Relaxed structures: CaLaGdCu6

In CaLaGdCu6, every Gd atom was replaced by Sc, Y, Ce or Sm. Each began in the structure of CaLaGdCu6, and the atoms and the lattice relaxed within its symmetry.

CaLaGdCu6 (P6/mmm), spin-polarized, relaxed in PBEsol+U (our DFT code):
{"group": "P6/mmm", "cell": {"a": 7.307, "c": 7.317}, "sites": [["Ca", "2c", "1/3", "2/3", 0], ["Cu", "12n", 0, 0.3317, 0.245], ["Gd", "1a", 0, 0, 0], ["Gd", "1b", 0, 0, 0.5], ["La", "2d", "1/3", "2/3", 0.5]]}

CaLaScCu6 (P6/mmm), unstable to distortion according to a learned potential, relaxed in PBEsol+U (our DFT code):
{"group": "P6/mmm", "cell": {"a": 7.303, "c": 6.889}, "sites": [["Ca", "2c", "1/3", "2/3", 0], ["Cu", "12n", 0, 0.3271, 0.2377], ["La", "2d", "1/3", "2/3", 0.5], ["Sc", "1a", 0, 0, 0], ["Sc", "1b", 0, 0, 0.5]]}

CaLaScCu6 (P6/mmm), unstable to distortion according to a learned potential, relaxed in r2SCAN (our DFT code):
{"group": "P6/mmm", "cell": {"a": 7.336, "c": 7.063}, "sites": [["Ca", "2c", "1/3", "2/3", 0], ["Cu", "12n", 0, 0.3266, 0.2376], ["La", "2d", "1/3", "2/3", 0.5], ["Sc", "1a", 0, 0, 0], ["Sc", "1b", 0, 0, 0.5]]}

CaLaYCu6 (P6/mmm), relaxed in PBEsol+U (our DFT code):
{"group": "P6/mmm", "cell": {"a": 7.291, "c": 7.3}, "sites": [["Ca", "2c", "1/3", "2/3", 0], ["Cu", "12n", 0, 0.3309, 0.2448], ["La", "2d", "1/3", "2/3", 0.5], ["Y", "1a", 0, 0, 0], ["Y", "1b", 0, 0, 0.5]]}

CaLaYCu6 (P6/mmm), relaxed in r2SCAN (our DFT code):
{"group": "P6/mmm", "cell": {"a": 7.315, "c": 7.517}, "sites": [["Ca", "2c", "1/3", "2/3", 0], ["Cu", "12n", 0, 0.3307, 0.2447], ["La", "2d", "1/3", "2/3", 0.5], ["Y", "1a", 0, 0, 0], ["Y", "1b", 0, 0, 0.5]]}

CaLaScCu6 (P6/mmm), held on the lattice of CaLaGdCu6, relaxed in PBEsol (VASP):
{"group": "P6/mmm", "cell": {"a": 7.313, "c": 7.316}, "sites": [["Ca", "2c", "1/3", "2/3", 0], ["Cu", "12n", 0, 0.3275, 0.2459], ["La", "2d", "1/3", "2/3", 0.5], ["Sc", "1a", 0, 0, 0], ["Sc", "1b", 0, 0, 0.5]]}

CaLaScCu6 (P6/mmm), held on the lattice of CaLaGdCu6, relaxed in PBEsol+U (our DFT code):
{"group": "P6/mmm", "cell": {"a": 7.307, "c": 7.316}, "sites": [["Ca", "2c", "1/3", "2/3", 0], ["Cu", "12n", 0, 0.3275, 0.2449], ["La", "2d", "1/3", "2/3", 0.5], ["Sc", "1a", 0, 0, 0], ["Sc", "1b", 0, 0, 0.5]]}

CaLaScCu6 (P6/mmm), held on the lattice of CaLaGdCu6, relaxed in r2SCAN (our DFT code):
{"group": "P6/mmm", "cell": {"a": 7.345, "c": 7.494}, "sites": [["Ca", "2c", "1/3", "2/3", 0], ["Cu", "12n", 0, 0.3269, 0.2442], ["La", "2d", "1/3", "2/3", 0.5], ["Sc", "1a", 0, 0, 0], ["Sc", "1b", 0, 0, 0.5]]}
